Relaxed structures: YIn2Al

In YIn2Al, every Y atom was replaced by Sc, La or Lu. Each began in the structure of YIn2Al, and the atoms and the lattice relaxed within its symmetry.

YIn2Al (P4/mmm), relaxed in PBEsol (our DFT code):
{"group": "P4/mmm", "cell": {"a": 4.438, "c": 4.498}, "sites": [["Al", "1c", 0.5, 0.5, 0], ["In", "2e", 0, 0.5, 0.5], ["Y", "1a", 0, 0, 0]]}

YIn2Al (P4/mmm), relaxed in rVV10 (VASP):
{"group": "P4/mmm", "cell": {"a": 4.536, "c": 4.593}, "sites": [["Al", "1c", 0.5, 0.5, 0], ["In", "2e", 0, 0.5, 0.5], ["Y", "1a", 0, 0, 0]]}

YIn2Al (P4/mmm), relaxed in vdW-DF2 (VASP):
{"group": "P4/mmm", "cell": {"a": 4.653, "c": 4.709}, "sites": [["Al", "1c", 0.5, 0.5, 0], ["In", "2e", 0, 0.5, 0.5], ["Y", "1a", 0, 0, 0]]}

YIn2Al (P4/mmm), relaxed in HSE06 (our DFT code):
{"group": "P4/mmm", "cell": {"a": 4.459, "c": 4.579}, "sites": [["Al", "1c", 0.5, 0.5, 0], ["In", "2e", 0, 0.5, 0.5], ["Y", "1a", 0, 0, 0]]}

YIn2Al (P4/mmm), relaxed in HSE12s (our DFT code):
{"group": "P4/mmm", "cell": {"a": 4.464, "c": 4.584}, "sites": [["Al", "1c", 0.5, 0.5, 0], ["In", "2e", 0, 0.5, 0.5], ["Y", "1a", 0, 0, 0]]}

YIn2Al (P4/mmm), relaxed in optB88-vdW (CP2K):
{"group": "P4/mmm", "cell": {"a": 4.531, "c": 4.586}, "sites": [["Al", "1c", 0.5, 0.5, 0], ["In", "2e", 0, 0.5, 0.5], ["Y", "1a", 0, 0, 0]]}

ScIn2Al (P4/mmm), relaxed in rVV10 (VASP):
{"group": "P4/mmm", "cell": {"a": 4.408, "c": 4.425}, "sites": [["Al", "1c", 0.5, 0.5, 0], ["In", "2e", 0, 0.5, 0.5], ["Sc", "1a", 0, 0, 0]]}

ScIn2Al (P4/mmm), relaxed in vdW-DF2 (VASP):
{"group": "P4/mmm", "cell": {"a": 4.536, "c": 4.518}, "sites": [["Al", "1c", 0.5, 0.5, 0], ["In", "2e", 0, 0.5, 0.5], ["Sc", "1a", 0, 0, 0]]}

ScIn2Al (P4/mmm), relaxed in HSE06 (our DFT code):
{"group": "P4/mmm", "cell": {"a": 4.345, "c": 4.396}, "sites": [["Al", "1c", 0.5, 0.5, 0], ["In", "2e", 0, 0.5, 0.5], ["Sc", "1a", 0, 0, 0]]}

ScIn2Al (P4/mmm), relaxed in HSE12s (our DFT code):
{"group": "P4/mmm", "cell": {"a": 4.349, "c": 4.405}, "sites": [["Al", "1c", 0.5, 0.5, 0], ["In", "2e", 0, 0.5, 0.5], ["Sc", "1a", 0, 0, 0]]}

ScIn2Al (P4/mmm), relaxed in optB88-vdW (CP2K):
{"group": "P4/mmm", "cell": {"a": 4.403, "c": 4.425}, "sites": [["Al", "1c", 0.5, 0.5, 0], ["In", "2e", 0, 0.5, 0.5], ["Sc", "1a", 0, 0, 0]]}

LaIn2Al (P4/mmm), relaxed in PBEsol (our DFT code):
{"group": "P4/mmm", "cell": {"a": 4.585, "c": 4.673}, "sites": [["Al", "1c", 0.5, 0.5, 0], ["In", "2e", 0, 0.5, 0.5], ["La", "1a", 0, 0, 0]]}

LaIn2Al (P4/mmm), relaxed in rVV10 (VASP):
{"group": "P4/mmm", "cell": {"a": 4.687, "c": 4.793}, "sites": [["Al", "1c", 0.5, 0.5, 0], ["In", "2e", 0, 0.5, 0.5], ["La", "1a", 0, 0, 0]]}

LaIn2Al (P4/mmm), relaxed in vdW-DF2 (VASP):
{"group": "P4/mmm", "cell": {"a": 4.819, "c": 4.949}, "sites": [["Al", "1c", 0.5, 0.5, 0], ["In", "2e", 0, 0.5, 0.5], ["La", "1a", 0, 0, 0]]}

LaIn2Al (P4/mmm), relaxed in HSE06 (our DFT code):
{"group": "P4/mmm", "cell": {"a": 4.609, "c": 4.767}, "sites": [["Al", "1c", 0.5, 0.5, 0], ["In", "2e", 0, 0.5, 0.5], ["La", "1a", 0, 0, 0]]}

LaIn2Al (P4/mmm), relaxed in HSE12s (our DFT code):
{"group": "P4/mmm", "cell": {"a": 4.614, "c": 4.773}, "sites": [["Al", "1c", 0.5, 0.5, 0], ["In", "2e", 0, 0.5, 0.5], ["La", "1a", 0, 0, 0]]}

LaIn2Al (P4/mmm), relaxed in optB88-vdW (CP2K):
{"group": "P4/mmm", "cell": {"a": 4.688, "c": 4.785}, "sites": [["Al", "1c", 0.5, 0.5, 0], ["In", "2e", 0, 0.5, 0.5], ["La", "1a", 0, 0, 0]]}

LuIn2Al (P4/mmm), relaxed in r2SCAN (our DFT code):
{"group": "P4/mmm", "cell": {"a": 4.417, "c": 4.464}, "sites": [["Al", "1c", 0.5, 0.5, 0], ["In", "2e", 0, 0.5, 0.5], ["Lu", "1a", 0, 0, 0]]}

LuIn2Al (P4/mmm), relaxed in rVV10 (VASP):
{"group": "P4/mmm", "cell": {"a": 4.485, "c": 4.535}, "sites": [["Al", "1c", 0.5, 0.5, 0], ["In", "2e", 0, 0.5, 0.5], ["Lu", "1a", 0, 0, 0]]}

LuIn2Al (P4/mmm), relaxed in vdW-DF2 (VASP):
{"group": "P4/mmm", "cell": {"a": 4.605, "c": 4.662}, "sites": [["Al", "1c", 0.5, 0.5, 0], ["In", "2e", 0, 0.5, 0.5], ["Lu", "1a", 0, 0, 0]]}

LuIn2Al (P4/mmm), relaxed in HSE06 (our DFT code):
{"group": "P4/mmm", "cell": {"a": 4.424, "c": 4.532}, "sites": [["Al", "1c", 0.5, 0.5, 0], ["In", "2e", 0, 0.5, 0.5], ["Lu", "1a", 0, 0, 0]]}

LuIn2Al (P4/mmm), relaxed in HSE12s (our DFT code):
{"group": "P4/mmm", "cell": {"a": 4.43, "c": 4.542}, "sites": [["Al", "1c", 0.5, 0.5, 0], ["In", "2e", 0, 0.5, 0.5], ["Lu", "1a", 0, 0, 0]]}

LuIn2Al (P4/mmm), relaxed in optB88-vdW (CP2K):
{"group": "P4/mmm", "cell": {"a": 4.478, "c": 4.53}, "sites": [["Al", "1c", 0.5, 0.5, 0], ["In", "2e", 0, 0.5, 0.5], ["Lu", "1a", 0, 0, 0]]}

ScIn2Al (P4/mmm), held on the lattice of YIn2Al, relaxed in r2SCAN (our DFT code):
{"group": "P4/mmm", "cell": {"a": 4.478, "c": 4.543}, "sites": [["Al", "1c", 0.5, 0.5, 0], ["In", "2e", 0, 0.5, 0.5], ["Sc", "1a", 0, 0, 0]]}

ScIn2Al (P4/mmm), held on the lattice of YIn2Al, relaxed in PBEsol (our DFT code):
{"group": "P4/mmm", "cell": {"a": 4.438, "c": 4.498}, "sites": [["Al", "1c", 0.5, 0.5, 0], ["In", "2e", 0, 0.5, 0.5], ["Sc", "1a", 0, 0, 0]]}

ScIn2Al (P4/mmm), held on the lattice of YIn2Al, relaxed in rVV10 (VASP):
{"group": "P4/mmm", "cell": {"a": 4.536, "c": 4.593}, "sites": [["Al", "1c", 0.5, 0.5, 0], ["In", "2e", 0, 0.5, 0.5], ["Sc", "1a", 0, 0, 0]]}

ScIn2Al (P4/mmm), held on the lattice of YIn2Al, relaxed in vdW-DF2 (VASP):
{"group": "P4/mmm", "cell": {"a": 4.653, "c": 4.709}, "sites": [["Al", "1c", 0.5, 0.5, 0], ["In", "2e", 0, 0.5, 0.5], ["Sc", "1a", 0, 0, 0]]}

ScIn2Al (P4/mmm), held on the lattice of YIn2Al, relaxed in HSE06 (our DFT code):
{"group": "P4/mmm", "cell": {"a": 4.459, "c": 4.579}, "sites": [["Al", "1c", 0.5, 0.5, 0], ["In", "2e", 0, 0.5, 0.5], ["Sc", "1a", 0, 0, 0]]}

ScIn2Al (P4/mmm), held on the lattice of YIn2Al, relaxed in HSE12s (our DFT code):
{"group": "P4/mmm", "cell": {"a": 4.464, "c": 4.584}, "sites": [["Al", "1c", 0.5, 0.5, 0], ["In", "2e", 0, 0.5, 0.5], ["Sc", "1a", 0, 0, 0]]}

ScIn2Al (P4/mmm), held on the lattice of YIn2Al, relaxed in optB88-vdW (CP2K):
{"group": "P4/mmm", "cell": {"a": 4.531, "c": 4.586}, "sites": [["Al", "1c", 0.5, 0.5, 0], ["In", "2e", 0, 0.5, 0.5], ["Sc", "1a", 0, 0, 0]]}
